Relaxed structures: Ag2PdSn

Films of Ag2PdSn with (100) faces were cut to different thicknesses. Each has the bulk's composition, and bare surfaces. Indices refer to the conventional cell of the ordered crystal (Pmmn). The in-plane lattice was held at the bulk's, and all atoms relaxed.

The (100) surface of Ag2PdSn (Pmmn), 4.6 Å film, relaxed in LDA (Quantum ESPRESSO):
8
Lattice="5.5698 0 0 0 5.14 0 0 0 15.3202" pbc="T T F"
Sn 0 1.77 6.404
Ag 1.422 4.424 6.455
Ag 4.148 4.424 6.455
Pd 2.785 1.892 6.734
Pd 0 3.248 8.586
Ag 1.363 0.716 8.865
Ag 4.207 0.716 8.865
Sn 2.785 3.37 8.916

The (100) surface of Ag2PdSn (Pmmn), 7.0 Å film, relaxed in LDA (Quantum ESPRESSO):
12
Lattice="5.5698 0 0 0 5.14 0 0 0 17.6404" pbc="T T F"
Sn 0 1.814 6.418
Ag 1.403 4.391 6.474
Ag 4.167 4.391 6.474
Pd 2.785 1.821 6.622
Ag 1.363 0.756 8.82
Ag 4.207 0.756 8.82
Pd 0 3.291 8.82
Sn 2.785 3.342 8.82
Pd 2.785 1.821 11.019
Sn 0 1.814 11.223
Ag 1.403 4.391 11.167
Ag 4.167 4.391 11.167

The (100) surface of Ag2PdSn (Pmmn), 9.3 Å film, relaxed in LDA (Quantum ESPRESSO):
16
Lattice="5.5698 0 0 0 5.14 0 0 0 19.9606" pbc="T T F"
Sn 0 1.852 6.36
Ag 1.405 4.442 6.458
Ag 4.165 4.442 6.458
Pd 2.785 1.886 6.653
Pd 0 3.312 8.745
Ag 1.379 0.762 8.825
Ag 4.191 0.762 8.825
Sn 2.785 3.326 8.858
Sn 0 1.814 11.103
Ag 1.406 4.378 11.135
Ag 4.164 4.378 11.135
Pd 2.785 1.828 11.216
Pd 0 3.254 13.307
Ag 1.38 0.698 13.503
Ag 4.19 0.698 13.503
Sn 2.785 3.288 13.601
